Relaxed structures: CrCo2

Biaxial strain was applied to CrCo2 in the (001) plane. Positive strain is tensile. Indices refer to the conventional cell of the ordered crystal (Cmcm). On the hexagonal axes of the simpler crystal in which Cr and Co aren't told apart, (001) is of the type {0001}. The atoms and the rest of the lattice relaxed, so that the only stress is the imposed one.

CrCo2 (Cmcm), relaxed in r2SCAN+rVV10:
{"group": "Cmcm", "cell": {"a": 2.451, "b": 12.75, "c": 3.922}, "sites": [["Co", "4c", 0, 0.2229, 0.25], ["Co", "4c", 0, 0.4441, 0.75], ["Cr", "4c", 0, 0.1113, 0.75]]}

CrCo2 (Cmcm), relaxed in HSE06:
{"group": "Cmcm", "cell": {"a": 2.443, "b": 12.642, "c": 3.917}, "sites": [["Co", "4c", 0, 0.2245, 0.25], ["Co", "4c", 0, 0.4445, 0.75], ["Cr", "4c", 0, 0.111, 0.75]]}

CrCo2 (Cmcm), -2% biaxial strain in the (001) plane, relaxed in r2SCAN:
{"group": "Cmcm", "cell": {"a": 2.408, "b": 12.527, "c": 3.978}, "sites": [["Co", "4c", 0, 0.2229, 0.25], ["Co", "4c", 0, 0.4444, 0.75], ["Cr", "4c", 0, 0.111, 0.75]]}

CrCo2 (Cmcm), -2% biaxial strain in the (001) plane, relaxed in PBEsol:
{"group": "Cmcm", "cell": {"a": 2.402, "b": 12.51, "c": 3.963}, "sites": [["Co", "4c", 0, 0.2226, 0.25], ["Co", "4c", 0, 0.4445, 0.75], ["Cr", "4c", 0, 0.1112, 0.75]]}

CrCo2 (Cmcm), -2% biaxial strain in the (001) plane, relaxed in r2SCAN+rVV10:
{"group": "Cmcm", "cell": {"a": 2.402, "b": 12.494, "c": 3.967}, "sites": [["Co", "4c", 0, 0.2228, 0.25], ["Co", "4c", 0, 0.4444, 0.75], ["Cr", "4c", 0, 0.111, 0.75]]}

CrCo2 (Cmcm), -2% biaxial strain in the (001) plane, relaxed in HSE06:
{"group": "Cmcm", "cell": {"a": 2.394, "b": 12.39, "c": 3.966}, "sites": [["Co", "4c", 0, 0.2246, 0.25], ["Co", "4c", 0, 0.4448, 0.75], ["Cr", "4c", 0, 0.1106, 0.75]]}

CrCo2 (Cmcm), -1% biaxial strain in the (001) plane, relaxed in r2SCAN:
{"group": "Cmcm", "cell": {"a": 2.433, "b": 12.655, "c": 3.954}, "sites": [["Co", "4c", 0, 0.2229, 0.25], ["Co", "4c", 0, 0.4443, 0.75], ["Cr", "4c", 0, 0.1111, 0.75]]}

CrCo2 (Cmcm), -1% biaxial strain in the (001) plane, relaxed in PBEsol:
{"group": "Cmcm", "cell": {"a": 2.427, "b": 12.637, "c": 3.941}, "sites": [["Co", "4c", 0, 0.2226, 0.25], ["Co", "4c", 0, 0.4443, 0.75], ["Cr", "4c", 0, 0.1113, 0.75]]}

CrCo2 (Cmcm), -1% biaxial strain in the (001) plane, relaxed in r2SCAN+rVV10:
{"group": "Cmcm", "cell": {"a": 2.426, "b": 12.621, "c": 3.945}, "sites": [["Co", "4c", 0, 0.2229, 0.25], ["Co", "4c", 0, 0.4443, 0.75], ["Cr", "4c", 0, 0.1111, 0.75]]}

CrCo2 (Cmcm), -1% biaxial strain in the (001) plane, relaxed in HSE06:
{"group": "Cmcm", "cell": {"a": 2.418, "b": 12.517, "c": 3.941}, "sites": [["Co", "4c", 0, 0.2246, 0.25], ["Co", "4c", 0, 0.4447, 0.75], ["Cr", "4c", 0, 0.1108, 0.75]]}

CrCo2 (Cmcm), +1% biaxial strain in the (001) plane, relaxed in r2SCAN:
{"group": "Cmcm", "cell": {"a": 2.482, "b": 12.91, "c": 3.908}, "sites": [["Co", "4c", 0, 0.2229, 0.25], ["Co", "4c", 0, 0.4439, 0.75], ["Cr", "4c", 0, 0.1115, 0.75]]}

CrCo2 (Cmcm), +1% biaxial strain in the (001) plane, relaxed in PBEsol:
{"group": "Cmcm", "cell": {"a": 2.476, "b": 12.893, "c": 3.895}, "sites": [["Co", "4c", 0, 0.2227, 0.25], ["Co", "4c", 0, 0.444, 0.75], ["Cr", "4c", 0, 0.1116, 0.75]]}

CrCo2 (Cmcm), +1% biaxial strain in the (001) plane, relaxed in r2SCAN+rVV10:
{"group": "Cmcm", "cell": {"a": 2.475, "b": 12.876, "c": 3.898}, "sites": [["Co", "4c", 0, 0.2229, 0.25], ["Co", "4c", 0, 0.4439, 0.75], ["Cr", "4c", 0, 0.1115, 0.75]]}

CrCo2 (Cmcm), +1% biaxial strain in the (001) plane, relaxed in HSE06:
{"group": "Cmcm", "cell": {"a": 2.467, "b": 12.77, "c": 3.89}, "sites": [["Co", "4c", 0, 0.2244, 0.25], ["Co", "4c", 0, 0.4444, 0.75], ["Cr", "4c", 0, 0.1113, 0.75]]}

CrCo2 (Cmcm), +2% biaxial strain in the (001) plane, relaxed in r2SCAN:
{"group": "Cmcm", "cell": {"a": 2.507, "b": 13.038, "c": 3.884}, "sites": [["Co", "4c", 0, 0.2229, 0.25], ["Co", "4c", 0, 0.4437, 0.75], ["Cr", "4c", 0, 0.1117, 0.75]]}

CrCo2 (Cmcm), +2% biaxial strain in the (001) plane, relaxed in PBEsol:
{"group": "Cmcm", "cell": {"a": 2.5, "b": 13.02, "c": 3.873}, "sites": [["Co", "4c", 0, 0.2227, 0.25], ["Co", "4c", 0, 0.4438, 0.75], ["Cr", "4c", 0, 0.1119, 0.75]]}

CrCo2 (Cmcm), +2% biaxial strain in the (001) plane, relaxed in r2SCAN+rVV10:
{"group": "Cmcm", "cell": {"a": 2.5, "b": 13.004, "c": 3.875}, "sites": [["Co", "4c", 0, 0.2229, 0.25], ["Co", "4c", 0, 0.4437, 0.75], ["Cr", "4c", 0, 0.1117, 0.75]]}

CrCo2 (Cmcm), +2% biaxial strain in the (001) plane, relaxed in HSE06:
{"group": "Cmcm", "cell": {"a": 2.491, "b": 12.896, "c": 3.864}, "sites": [["Co", "4c", 0, 0.2244, 0.25], ["Co", "4c", 0, 0.4441, 0.75], ["Cr", "4c", 0, 0.1116, 0.75]]}

CrCo2 (Cmcm), +2% biaxial strain in the (001) plane, other dimensions held, relaxed in r2SCAN:
{"group": "Cmcm", "cell": {"a": 2.507, "b": 13.038, "c": 3.931}, "sites": [["Co", "4c", 0, 0.223, 0.25], ["Co", "4c", 0, 0.4439, 0.75], ["Cr", "4c", 0, 0.1116, 0.75]]}

CrCo2 (Cmcm), +2% biaxial strain in the (001) plane, other dimensions held, relaxed in PBEsol:
{"group": "Cmcm", "cell": {"a": 2.5, "b": 13.02, "c": 3.918}, "sites": [["Co", "4c", 0, 0.2228, 0.25], ["Co", "4c", 0, 0.444, 0.75], ["Cr", "4c", 0, 0.1117, 0.75]]}

CrCo2 (Cmcm), +2% biaxial strain in the (001) plane, other dimensions held, relaxed in r2SCAN+rVV10:
{"group": "Cmcm", "cell": {"a": 2.5, "b": 13.004, "c": 3.922}, "sites": [["Co", "4c", 0, 0.223, 0.25], ["Co", "4c", 0, 0.4439, 0.75], ["Cr", "4c", 0, 0.1116, 0.75]]}

CrCo2 (Cmcm), +2% biaxial strain in the (001) plane, other dimensions held, relaxed in HSE06:
{"group": "Cmcm", "cell": {"a": 2.491, "b": 12.896, "c": 3.917}, "sites": [["Co", "4c", 0, 0.2247, 0.25], ["Co", "4c", 0, 0.4444, 0.75], ["Cr", "4c", 0, 0.1113, 0.75]]}
